Relaxed structures: KP2BiSe6

In KP2BiSe6, one Bi atom in 4 was replaced by Ge or Sn. All runs used one cell of 40 atoms, in which the atoms and the lattice relaxed.

Ge substituting for Bi in KP2BiSe6 (P21), 1 in 4, spin-polarized, relaxed in HSE06 (doubtful: the result may have an error that comes from the set-up or the analysis):
40
Lattice="-7.0554 8.1387 0.0628 -7.0101 -8.1063 0.0517 6.6738 -0.0079 10.3202" pbc="T T T"
Bi -2.142 1.738 0.106
Se -5.97 -4.693 0.268
Bi -9.242 2.051 0.256
Se -5.766 3.398 0.254
Se -3.029 -3.152 1.849
Se -10.068 -2.951 1.79
P -8.48 -1.402 1.807
P -1.41 -1.634 1.862
Se -4.012 0.655 1.908
Se -10.997 0.937 2.093
Se -6.691 -2.269 2.661
Se -0.787 1.684 2.795
Se -6.695 5.729 2.825
Se -7.676 1.788 2.882
P -2.228 0.07 3.088
P -9.192 0.254 3.157
K -1.559 -3.997 5.109
Se -2.534 -0.585 5.086
Se -9.473 -0.543 5.112
K 1.143 -0.01 5.209
K -1.589 4.13 5.159
Se -4.995 -4.626 5.311
K -5.852 0.138 5.307
Se -4.955 3.525 5.387
P -5.121 -4.02 7.338
P -5.275 4.237 7.366
Se 0.273 -2.361 7.589
Se -0.761 -6.413 7.739
Se -6.421 -2.31 7.806
Se -0.832 1.829 7.759
Se -3.254 -3.538 8.45
Se 2.57 0.818 8.476
Se -3.482 4.903 8.488
P 1.071 2.429 8.565
P -5.991 2.531 8.648
Se -4.412 1.01 8.656
Ge -4.92 -2.588 10.021
Se -1.463 -0.489 10.143
Se 5.621 -0.759 10.158
Bi 1.754 -2.14 10.261

Ge substituting for Bi in KP2BiSe6 (P21), 1 in 4, spin-polarized, relaxed in PBEsol (doubtful: it relaxed to a cell whose proportions differ from the given one's by over 8%):
40
Lattice="-6.7725 7.397 0.0488 -6.8998 -7.5147 0.0432 6.5027 0.0598 10.3139" pbc="T T T"
Bi -1.965 2.016 0.192
Se -5.824 3.191 0.195
Se -5.895 -4.441 0.266
Bi -8.816 2.026 0.287
Se -3.054 4.499 1.725
P -8.236 -1.631 1.846
Se -3.021 -3.034 1.886
P -1.3 -1.617 1.875
Se -3.911 0.743 1.933
Se -10.731 0.825 2.041
Se -6.387 -2.399 2.721
Se -7.375 1.609 2.793
Se -0.634 1.687 2.796
Se -6.317 4.969 2.873
P -8.939 0.091 3.118
P -2.111 0.091 3.095
Se -2.361 -0.541 5.127
K -5.616 -0.063 5.145
K 1.213 -0.085 5.146
Se -4.838 -4.369 5.247
K -1.57 -3.8 5.224
Se -9.15 -0.553 5.151
K -1.516 3.719 5.208
Se -4.753 3.163 5.35
P -5.08 -3.692 7.258
P -5.005 3.792 7.383
Se -6.541 -2.066 7.562
Se 0.241 -2.061 7.626
Se -0.879 -6.057 7.695
Se -0.834 1.432 7.654
Se -3.306 -3.005 8.433
P 0.992 2.205 8.538
Se -3.214 4.493 8.521
Se -4.151 0.602 8.636
Se 2.641 0.71 8.556
P -5.804 2.077 8.622
Ge -5.201 -1.833 9.807
Bi 1.594 -1.636 10.247
Se 5.604 -0.66 10.18
Se -1.333 -0.647 10.159

Ge substituting for Bi in KP2BiSe6 (P21), 1 in 4, spin-polarized, relaxed in r2SCAN (doubtful: the result may have an error that comes from the set-up or the analysis):
40
Lattice="-6.9922 7.9252 0.0356 -7.027 -7.9628 0.0301 6.6871 0.0217 10.2639" pbc="T T T"
Bi -2.109 1.756 0.104
Se -6.002 -4.643 0.239
Bi -9.183 2.017 0.227
Se -5.81 3.352 0.193
Se -10.094 -2.969 1.75
P -8.46 -1.469 1.805
Se -3.04 -3.128 1.859
P -1.386 -1.634 1.889
Se -4.01 0.683 1.927
Se -10.976 0.916 2.075
Se -6.678 -2.335 2.687
Se -0.778 1.702 2.825
Se -7.637 1.742 2.851
Se -6.628 5.501 2.856
P -2.222 0.084 3.117
P -9.17 0.216 3.144
K -1.578 -3.934 5.14
Se -9.451 -0.551 5.112
Se -2.527 -0.578 5.114
K 1.172 0.009 5.138
Se -4.918 -4.601 5.174
K -5.811 0.071 5.185
K -1.534 4.067 5.182
Se -4.84 3.376 5.277
P -5.106 -3.939 7.181
P -5.17 4.094 7.252
Se 0.311 -2.284 7.493
Se -0.755 -6.334 7.635
Se -6.465 -2.263 7.581
Se -0.777 1.71 7.626
Se -3.256 -3.394 8.325
Se 2.632 0.778 8.42
Se -3.378 4.778 8.392
P -5.921 2.383 8.54
P 1.097 2.371 8.459
Se -4.328 0.868 8.572
Ge -4.953 -2.431 9.883
Se 5.706 -0.727 10.131
Se -1.385 -0.54 10.081
Bi 1.753 -2.03 10.185

Sn substituting for Bi in KP2BiSe6 (P21), 1 in 4, spin-polarized, relaxed in HSE06:
40
Lattice="-6.9954 7.7315 0.0877 -7.0813 -7.8123 0.0544 6.659 0.0615 10.5417" pbc="T T T"
Bi -2.119 1.791 0.15
Se -5.9 3.297 0.186
Se -6.022 -4.616 0.261
Bi -9.049 2.02 0.412
Se -10.15 -2.951 1.777
Se -3.07 -3.086 1.882
P -1.408 -1.615 1.926
P -8.469 -1.531 1.88
Se -3.985 0.722 1.949
Se -10.945 0.9 2.126
Se -6.676 -2.369 2.747
Se -0.742 1.688 2.821
Se -7.646 1.689 2.921
Se -6.651 5.336 2.946
P -2.209 0.107 3.129
P -9.177 0.142 3.204
Se -2.515 -0.517 5.14
Se -9.452 -0.555 5.193
K -1.663 -3.884 5.303
K 1.154 -0.043 5.339
K -1.561 3.881 5.288
K -5.832 -0.025 5.358
Se -5.043 -4.528 5.478
Se -4.923 3.284 5.632
P -5.252 -3.824 7.475
P -5.234 3.946 7.627
Se -6.687 -2.189 7.763
Se 0.249 -2.244 7.825
Se -0.81 1.637 7.912
Se -0.822 -6.258 7.956
Se -3.405 -3.192 8.523
Se 2.606 0.809 8.758
P 1.029 2.366 8.758
Se -3.461 4.65 8.757
Se -4.325 0.787 8.932
P -5.992 2.245 8.901
Sn -5.168 -1.941 10.159
Bi 1.661 -1.96 10.444
Se 5.648 -0.683 10.443
Se -1.415 -0.534 10.449

Sn substituting for Bi in KP2BiSe6 (P21), 1 in 4, spin-polarized, relaxed in PBEsol:
40
Lattice="-6.8116 7.4377 0.0323 -6.9017 -7.521 0.0434 6.5341 0.032 10.3005" pbc="T T T"
Bi -1.972 2.012 0.137
Se -5.895 -4.434 0.243
Se -5.847 3.139 0.233
Bi -8.811 2.035 0.255
P -8.232 -1.634 1.85
Se -3.013 4.446 1.777
Se -3.037 -3.041 1.856
P -1.322 -1.617 1.877
Se -3.923 0.768 1.904
Se -10.777 0.781 1.981
Se -6.38 -2.38 2.721
Se -7.461 1.625 2.809
Se -0.634 1.68 2.758
Se -6.378 5.019 2.864
P -8.994 0.073 3.107
P -2.132 0.108 3.076
Se -9.222 -0.577 5.133
Se -2.391 -0.507 5.11
K -5.649 -0.053 5.129
K 1.194 -0.059 5.13
K -1.589 -3.776 5.234
K -1.487 3.711 5.208
Se -4.842 -4.382 5.262
Se -4.752 3.174 5.3
P -5.073 -3.68 7.273
P -5.02 3.828 7.318
Se -6.547 -2.076 7.534
Se 0.271 -2.061 7.583
Se -0.842 -6.086 7.671
Se -0.826 1.435 7.666
Se -3.248 -3.039 8.392
Se -4.128 0.672 8.531
Se 2.662 0.696 8.512
P 1.015 2.197 8.535
Se -3.23 4.511 8.474
P -5.809 2.123 8.563
Sn -5.149 -1.702 10.023
Se -1.339 -0.676 10.144
Se 5.6 -0.702 10.149
Bi 1.628 -1.664 10.202

Sn substituting for Bi in KP2BiSe6 (P21), 1 in 4, spin-polarized, relaxed in r2SCAN:
40
Lattice="-6.9543 7.6453 0.0393 -7.0685 -7.7511 0.0191 6.6952 0.0642 10.445" pbc="T T T"
Se -5.933 3.223 0.147
Se -6.027 -4.565 0.202
Bi -2.079 1.864 0.175
Bi -9.014 2.03 0.388
Se -10.119 -3.01 1.755
Se -3.074 -3.064 1.857
P -8.432 -1.591 1.858
P -1.381 -1.62 1.923
Se -3.979 0.758 1.965
Se -10.947 0.855 2.084
Se -6.636 -2.396 2.75
Se -0.712 1.686 2.828
Se -7.634 1.652 2.895
Se -6.591 5.238 2.91
P -2.197 0.109 3.139
P -9.175 0.098 3.174
Se -2.497 -0.526 5.147
Se -9.442 -0.588 5.169
K -5.79 -0.036 5.217
K 1.203 -0.019 5.21
Se -4.928 -4.513 5.313
K -1.629 -3.844 5.285
K -1.504 3.863 5.256
Se -4.813 3.222 5.421
P -5.169 -3.806 7.307
P -5.115 3.897 7.414
Se -6.635 -2.19 7.578
Se 0.322 -2.19 7.65
Se -0.735 1.546 7.722
Se -0.776 -6.211 7.778
Se -3.341 -3.155 8.397
Se 2.694 0.777 8.646
P 1.073 2.302 8.612
Se -3.341 4.612 8.555
Se -4.241 0.742 8.74
P -5.912 2.2 8.698
Sn -5.171 -1.884 10.011
Bi 1.687 -1.851 10.253
Se 5.716 -0.672 10.34
Se -1.34 -0.587 10.322
